Relaxed structures: ScAlO3

One point defect at a time was put into ScAlO3: O vacancy; H interstitial. The perfect cell has 70 atoms. Its lattice was held, and the atoms relaxed.

A neutral O vacancy in ScAlO3 (R3c), 70-atom cell, relaxed in r2SCAN:
69
Lattice="-2.534 -7.3151 4.3862 -7.6021 -1.463 -4.3862 5.068 -5.8521 -4.3862" pbc="T T T"
O -3.105 -8.84 -7.735
O -0.935 -7.041 -7.739
O -3.571 -6.067 -7.74
Al -2.536 -7.317 -6.802
Sc -5.065 -5.852 -6.156
Sc -0.002 -5.855 -6.153
Sc -2.537 -10.241 -6.147
O 1.033 -7.533 -5.55
O -4.137 -4.117 -5.55
O -4.501 -10.302 -5.543
O -1.607 -8.507 -5.543
O -4.03 -7.524 -5.535
O -1.968 -5.912 -5.543
Al -5.064 -8.78 -4.604
Al -0.007 -8.782 -4.612
Al -2.532 -4.384 -4.621
Sc -5.07 -11.702 -3.953
Sc 2.532 -7.316 -3.961
Sc -5.068 -2.918 -3.968
Sc -2.54 -7.313 -3.935
O -3.094 -11.766 -3.361
O -5.995 -9.961 -3.352
O -0.932 -9.963 -3.359
O 1.498 -8.994 -3.356
O -0.56 -7.374 -3.351
O -3.475 -5.57 -3.353
O 1.604 -5.578 -3.357
O -6.113 -4.589 -3.358
O -1.037 -4.6 -3.352
O -3.102 -2.991 -3.356
O -3.576 -8.988 -3.342
O -5.619 -7.371 -3.331
Al -7.594 -10.238 -2.429
Al -2.532 -10.244 -2.428
Al 2.537 -10.239 -2.423
Al -5.084 -5.823 -2.441
Al 0.006 -5.85 -2.423
Al -2.541 -1.472 -2.425
Sc 0.002 -8.778 -1.765
Sc -2.538 -4.401 -1.764
Sc -5.05 -8.745 -1.731
O 0.561 -13.23 -1.169
O -1.601 -11.433 -1.166
O -4.029 -10.453 -1.162
O 1.042 -10.454 -1.162
O -7.039 -8.84 -1.167
O -1.975 -8.84 -1.168
O -9.202 -7.043 -1.165
O 0.939 -7.04 -1.156
O -6.548 -6.078 -1.166
O -1.483 -6.064 -1.161
O -4.506 -4.464 -1.165
O 0.57 -4.45 -1.157
O -1.605 -2.656 -1.164
O 1.033 -1.674 -1.166
Al -2.549 -7.307 -0.251
Al 0.001 -11.705 -0.235
Al -7.603 -7.319 -0.234
Al -0.003 -2.925 -0.233
Sc -2.534 -10.24 0.424
Sc -5.056 -5.868 0.422
Sc 0.003 -5.86 0.433
O -0.561 -10.301 1.026
O -3.484 -8.504 1.015
O -6.102 -7.544 1.012
O -1.042 -7.533 1.025
O -3.094 -5.913 1.026
O -0.929 -4.117 1.033
Sc -2.535 -7.315 2.609

A neutral O vacancy in ScAlO3 (R3c), 70-atom cell, relaxed in PBEsol:
69
Lattice="-2.532 -7.3091 4.3842 -7.5959 -1.4618 -4.3842 5.0639 -5.8473 -4.3842" pbc="T T T"
O -3.109 -8.839 -7.729
O -0.925 -7.042 -7.733
O -3.567 -6.053 -7.735
Al -2.533 -7.312 -6.797
Sc -0.003 -5.85 -6.152
Sc -5.06 -5.848 -6.155
Sc -2.531 -10.235 -6.147
O -4.487 -10.299 -5.539
O -1.614 -8.506 -5.537
O -4.027 -7.508 -5.53
O 1.032 -7.516 -5.546
O -1.958 -5.913 -5.538
O -4.142 -4.119 -5.547
Al -5.059 -8.773 -4.604
Al -0.006 -8.772 -4.61
Al -2.53 -4.381 -4.619
Sc -5.065 -11.695 -3.955
Sc 2.532 -7.31 -3.962
Sc -5.065 -2.919 -3.969
Sc -2.539 -7.308 -3.931
O -3.099 -11.762 -3.358
O -0.925 -9.959 -3.355
O 1.497 -8.974 -3.352
O -3.462 -5.568 -3.352
O 1.612 -5.579 -3.355
O -6.105 -4.579 -3.352
O -1.034 -4.585 -3.35
O -3.109 -2.993 -3.353
O -5.981 -9.959 -3.347
O -3.575 -8.974 -3.339
O -5.624 -7.373 -3.327
O -0.568 -7.371 -3.348
Al -7.592 -10.231 -2.429
Al -2.531 -10.236 -2.427
Al 2.535 -10.229 -2.422
Al -5.073 -5.825 -2.435
Al 0.007 -5.843 -2.423
Al -2.54 -1.47 -2.425
Sc 0.001 -8.769 -1.766
Sc -2.535 -4.396 -1.766
Sc -5.052 -8.746 -1.739
O 0.571 -13.223 -1.168
O -1.607 -11.429 -1.165
O -4.028 -10.436 -1.162
O 1.04 -10.434 -1.159
O -7.025 -8.838 -1.166
O -1.966 -8.838 -1.169
O -9.202 -7.044 -1.164
O 0.932 -7.04 -1.154
O -6.54 -6.066 -1.161
O -1.479 -6.048 -1.161
O -4.494 -4.464 -1.159
O 0.58 -4.451 -1.155
O -1.61 -2.659 -1.163
O 1.031 -1.663 -1.165
Al -2.562 -7.296 -0.268
Al 0.001 -11.696 -0.235
Al -7.597 -7.314 -0.233
Al -0.002 -2.924 -0.233
Sc -2.532 -10.227 0.42
Sc -5.057 -5.856 0.428
Sc 0.001 -5.858 0.43
O -0.57 -10.297 1.026
O -3.478 -8.5 1.009
O -6.095 -7.527 1.012
O -1.044 -7.52 1.022
O -3.102 -5.909 1.026
O -0.919 -4.12 1.034
Sc -2.534 -7.308 2.596

A neutral H interstitial in ScAlO3 (R3c), 70-atom cell, spin-polarized, relaxed in r2SCAN:
71
Lattice="-2.534 -7.3151 4.3862 -7.6021 -1.463 -4.3862 5.068 -5.8521 -4.3862" pbc="T T T"
O -0.918 -7.003 -7.753
O -3.562 -6.054 -7.762
O -3.076 -8.825 -7.735
Al -2.506 -7.292 -6.825
Sc -2.489 -10.238 -6.154
Sc -5.053 -5.827 -6.169
Sc 0.033 -5.831 -6.166
O -1.565 -8.473 -5.57
O -3.965 -7.472 -5.575
O 1.063 -7.524 -5.578
O -1.941 -5.882 -5.562
O -4.474 -10.272 -5.536
O -4.142 -4.098 -5.528
Al 0.032 -8.765 -4.657
Al -4.914 -8.684 -4.683
Al -2.524 -4.372 -4.63
Sc -4.994 -11.753 -4.003
Sc -2.466 -7.28 -3.966
Sc 2.561 -7.305 -3.983
Sc -5.046 -2.912 -3.899
O -3.041 -11.75 -3.379
O -0.939 -9.947 -3.404
O -3.578 -8.979 -3.374
O 1.515 -8.989 -3.383
O -5.59 -7.395 -3.369
O -0.509 -7.351 -3.366
O -3.441 -5.565 -3.366
O -6.09 -4.613 -3.364
O -1.018 -4.594 -3.363
O -3.058 -2.977 -3.365
O -6.099 -10.014 -3.347
O 1.62 -5.586 -3.333
Al -2.53 -10.227 -2.446
Al 2.551 -10.214 -2.436
Al -5.035 -5.844 -2.442
Al 0.017 -5.828 -2.423
Al -2.508 -1.453 -2.437
Al -7.684 -10.265 -2.306
Sc -0.015 -8.796 -1.854
Sc -2.506 -4.382 -1.775
Sc -5.041 -8.715 -1.739
O 0.561 -13.208 -1.17
O -1.577 -11.4 -1.169
O -4.035 -10.445 -1.204
O 1.064 -10.436 -1.168
O -1.972 -8.823 -1.19
O -9.163 -7.021 -1.182
O -4.09 -7.007 -1.17
O -6.525 -6.091 -1.195
O -1.446 -6.069 -1.164
O 0.583 -4.463 -1.151
O -4.491 -4.434 -1.192
O -1.571 -2.637 -1.176
O -7.023 -8.85 -1.15
O 0.98 -7.118 -1.066
O 1.032 -1.657 -1.123
Al 0.016 -11.682 -0.232
Al -7.562 -7.318 -0.242
Al -2.496 -7.304 -0.233
Al 0.011 -2.916 -0.223
H 0.982 -8.174 0.291
Sc -2.534 -10.227 0.4
Sc -5.042 -5.84 0.408
Sc 0.012 -5.812 0.45
O -3.448 -8.478 1.017
O -6.076 -7.528 1.01
O -1.007 -7.534 1.045
O -3.061 -5.892 1.021
O -0.924 -4.08 1.028
O -0.578 -10.297 1.056
Sc -2.54 -7.284 2.612

A neutral H interstitial in ScAlO3 (R3c), 70-atom cell, spin-polarized, relaxed in PBEsol:
71
Lattice="-2.532 -7.3091 4.3842 -7.5959 -1.4618 -4.3842 5.0639 -5.8473 -4.3842" pbc="T T T"
O -3.557 -6.038 -7.756
O -3.081 -8.822 -7.729
O -0.908 -7.005 -7.748
Al -2.503 -7.286 -6.822
Sc -2.487 -10.229 -6.155
Sc -5.05 -5.823 -6.168
Sc 0.034 -5.828 -6.166
O -1.573 -8.472 -5.564
O -3.962 -7.456 -5.57
O 1.062 -7.51 -5.573
O -1.931 -5.883 -5.558
O -4.461 -10.271 -5.531
O -4.143 -4.098 -5.527
Al 0.032 -8.759 -4.655
Al -4.908 -8.68 -4.677
Al -2.52 -4.369 -4.629
Sc -4.993 -11.741 -4.005
Sc -2.464 -7.274 -3.969
Sc 2.56 -7.301 -3.984
Sc -5.04 -2.91 -3.905
O -3.051 -11.746 -3.376
O -6.087 -10.004 -3.359
O -0.931 -9.947 -3.401
O -3.57 -8.961 -3.368
O 1.513 -8.974 -3.38
O -5.593 -7.392 -3.366
O -0.514 -7.351 -3.362
O -3.431 -5.565 -3.364
O -6.084 -4.599 -3.362
O -1.017 -4.583 -3.36
O -3.063 -2.98 -3.362
O 1.628 -5.588 -3.326
Al -2.529 -10.22 -2.443
Al 2.548 -10.205 -2.435
Al -5.031 -5.839 -2.442
Al 0.016 -5.825 -2.42
Al -2.506 -1.452 -2.436
Al -7.674 -10.256 -2.312
Sc -0.018 -8.794 -1.858
Sc -2.503 -4.378 -1.779
Sc -5.038 -8.706 -1.746
O 0.568 -13.201 -1.166
O -1.585 -11.397 -1.166
O -4.035 -10.427 -1.204
O 1.063 -10.417 -1.164
O -7.007 -8.846 -1.15
O -1.964 -8.821 -1.186
O -9.166 -7.019 -1.177
O -4.094 -7.008 -1.167
O -6.521 -6.077 -1.194
O -1.444 -6.055 -1.16
O -4.479 -4.436 -1.189
O -1.577 -2.64 -1.175
O 0.967 -7.127 -1.054
O 0.591 -4.466 -1.146
O 1.03 -1.645 -1.122
Al 0.014 -11.673 -0.23
Al -7.555 -7.312 -0.242
Al -2.493 -7.298 -0.231
Al 0.012 -2.913 -0.224
H 0.974 -8.139 0.266
Sc -2.532 -10.219 0.397
Sc -5.036 -5.837 0.404
Sc 0.01 -5.804 0.45
O -3.436 -8.476 1.02
O -6.07 -7.512 1.011
O -1.004 -7.518 1.045
O -3.066 -5.892 1.023
O -0.917 -4.08 1.031
O -0.585 -10.294 1.055
Sc -2.539 -7.279 2.609
